Relaxed structures: HfTaC2

Biaxial strain was applied to HfTaC2 in the (001) plane. Positive strain is tensile. Indices refer to the conventional cell of the ordered crystal (Cm). On the cubic axes of the simpler crystal in which Ta and Hf aren't told apart, (001) is of the type {210}. The atoms and the rest of the lattice relaxed, so that the only stress is the imposed one.

HfTaC2 (Cm), -1% biaxial strain in the (001) plane, relaxed in r2SCAN (VASP):
{"group": "Cm", "cell": {"a": 10.066, "b": 4.487, "c": 6.456, "beta": 108.31}, "sites": [["C", "2a", 0.0016, 0.5, 0.9975], ["C", "2a", 0.0018, 0.5, 0.504], ["C", "2a", 0.168, 0, 0.831], ["C", "2a", 0.1683, 0, 0.3373], ["C", "2a", 0.3296, 0.5, 0.1647], ["C", "2a", 0.3306, 0.5, 0.6653], ["Hf", "2a", 0.0002, 0, 0.9995], ["Hf", "2a", 0.3342, 0, 0.1669], ["Hf", "2a", 0.4985, 0.5, 0.5], ["Ta", "2a", 0.1649, 0.5, 0.3334], ["Ta", "2a", 0.1668, 0.5, 0.8324], ["Ta", "2a", 0.3355, 0, 0.6679]]}

HfTaC2 (Cm), -1% biaxial strain in the (001) plane, relaxed in PBE (VASP):
{"group": "Cm", "cell": {"a": 10.091, "b": 4.5, "c": 6.474, "beta": 108.33}, "sites": [["C", "2a", 0.0017, 0.5, 0.9975], ["C", "2a", 0.0018, 0.5, 0.5041], ["C", "2a", 0.1682, 0, 0.8309], ["C", "2a", 0.1684, 0, 0.3375], ["C", "2a", 0.3295, 0.5, 0.1646], ["C", "2a", 0.3304, 0.5, 0.6652], ["Hf", "2a", 0.0003, 0, 0.9995], ["Hf", "2a", 0.3342, 0, 0.1669], ["Hf", "2a", 0.4986, 0.5, 0.5001], ["Ta", "2a", 0.165, 0.5, 0.3335], ["Ta", "2a", 0.1668, 0.5, 0.8325], ["Ta", "2a", 0.3352, 0, 0.6677]]}

HfTaC2 (Cm), -2% biaxial strain in the (001) plane, relaxed in r2SCAN (VASP):
{"group": "Cm", "cell": {"a": 9.965, "b": 4.442, "c": 6.484, "beta": 108.18}, "sites": [["C", "2a", 0.0016, 0.5, 0.9974], ["C", "2a", 0.0017, 0.5, 0.504], ["C", "2a", 0.168, 0, 0.831], ["C", "2a", 0.1683, 0, 0.3373], ["C", "2a", 0.3297, 0.5, 0.1647], ["C", "2a", 0.3307, 0.5, 0.6654], ["Hf", "2a", 0.0001, 0, 0.9995], ["Hf", "2a", 0.3342, 0, 0.1669], ["Hf", "2a", 0.4986, 0.5, 0.5001], ["Ta", "2a", 0.165, 0.5, 0.3337], ["Ta", "2a", 0.1666, 0.5, 0.8323], ["Ta", "2a", 0.3355, 0, 0.6678]]}

HfTaC2 (Cm), -2% biaxial strain in the (001) plane, relaxed in PBE (VASP):
{"group": "Cm", "cell": {"a": 9.989, "b": 4.454, "c": 6.503, "beta": 108.21}, "sites": [["C", "2a", 0.0017, 0.5, 0.9974], ["C", "2a", 0.0018, 0.5, 0.5041], ["C", "2a", 0.1681, 0, 0.8309], ["C", "2a", 0.1683, 0, 0.3375], ["C", "2a", 0.3295, 0.5, 0.1646], ["C", "2a", 0.3306, 0.5, 0.6653], ["Hf", "2a", 0.0002, 0, 0.9994], ["Hf", "2a", 0.3342, 0, 0.1668], ["Hf", "2a", 0.4987, 0.5, 0.5001], ["Ta", "2a", 0.1652, 0.5, 0.3337], ["Ta", "2a", 0.1667, 0.5, 0.8324], ["Ta", "2a", 0.3352, 0, 0.6676]]}

HfTaC2 (Cm), -3% biaxial strain in the (001) plane, relaxed in r2SCAN (VASP):
{"group": "Cm", "cell": {"a": 9.863, "b": 4.396, "c": 6.516, "beta": 108.07}, "sites": [["C", "2a", 0.0016, 0.5, 0.9974], ["C", "2a", 0.0016, 0.5, 0.5041], ["C", "2a", 0.1679, 0, 0.8309], ["C", "2a", 0.1682, 0, 0.3372], ["C", "2a", 0.3297, 0.5, 0.1647], ["C", "2a", 0.3309, 0.5, 0.6655], ["Hf", "2a", 0, 0, 0.9994], ["Hf", "2a", 0.3342, 0, 0.1668], ["Hf", "2a", 0.4987, 0.5, 0.5001], ["Ta", "2a", 0.1652, 0.5, 0.3339], ["Ta", "2a", 0.1665, 0.5, 0.8323], ["Ta", "2a", 0.3355, 0, 0.6677]]}

HfTaC2 (Cm), -3% biaxial strain in the (001) plane, relaxed in PBE (VASP):
{"group": "Cm", "cell": {"a": 9.888, "b": 4.409, "c": 6.536, "beta": 108.13}, "sites": [["C", "2a", 0.0016, 0.5, 0.9974], ["C", "2a", 0.0017, 0.5, 0.5042], ["C", "2a", 0.168, 0, 0.8309], ["C", "2a", 0.1683, 0, 0.3374], ["C", "2a", 0.3296, 0.5, 0.1646], ["C", "2a", 0.3307, 0.5, 0.6654], ["Hf", "2a", 0.0001, 0, 0.9994], ["Hf", "2a", 0.3341, 0, 0.1668], ["Hf", "2a", 0.4987, 0.5, 0.5002], ["Ta", "2a", 0.1653, 0.5, 0.334], ["Ta", "2a", 0.1666, 0.5, 0.8323], ["Ta", "2a", 0.3352, 0, 0.6675]]}

HfTaC2 (Cm), -3% biaxial strain in the (001) plane, other dimensions held, relaxed in r2SCAN (VASP):
{"group": "Cm", "cell": {"a": 9.863, "b": 4.396, "c": 6.412, "beta": 107.94}, "sites": [["C", "2a", 0.0016, 0.5, 0.9976], ["C", "2a", 0.0017, 0.5, 0.5039], ["C", "2a", 0.1679, 0, 0.831], ["C", "2a", 0.1682, 0, 0.3372], ["C", "2a", 0.3298, 0.5, 0.1647], ["C", "2a", 0.3308, 0.5, 0.6654], ["Hf", "2a", 0.0002, 0, 0.9996], ["Hf", "2a", 0.3342, 0, 0.1669], ["Hf", "2a", 0.4985, 0.5, 0.5], ["Ta", "2a", 0.165, 0.5, 0.3336], ["Ta", "2a", 0.1667, 0.5, 0.8325], ["Ta", "2a", 0.3353, 0, 0.6677]]}

HfTaC2 (Cm), -3% biaxial strain in the (001) plane, other dimensions held, relaxed in PBE (VASP):
{"group": "Cm", "cell": {"a": 9.887, "b": 4.409, "c": 6.429, "beta": 107.94}, "sites": [["C", "2a", 0.0016, 0.5, 0.9976], ["C", "2a", 0.0017, 0.5, 0.504], ["C", "2a", 0.168, 0, 0.831], ["C", "2a", 0.1683, 0, 0.3373], ["C", "2a", 0.3296, 0.5, 0.1647], ["C", "2a", 0.3307, 0.5, 0.6654], ["Hf", "2a", 0.0002, 0, 0.9995], ["Hf", "2a", 0.3342, 0, 0.1668], ["Hf", "2a", 0.4986, 0.5, 0.5001], ["Ta", "2a", 0.1651, 0.5, 0.3336], ["Ta", "2a", 0.1667, 0.5, 0.8325], ["Ta", "2a", 0.3351, 0, 0.6676]]}
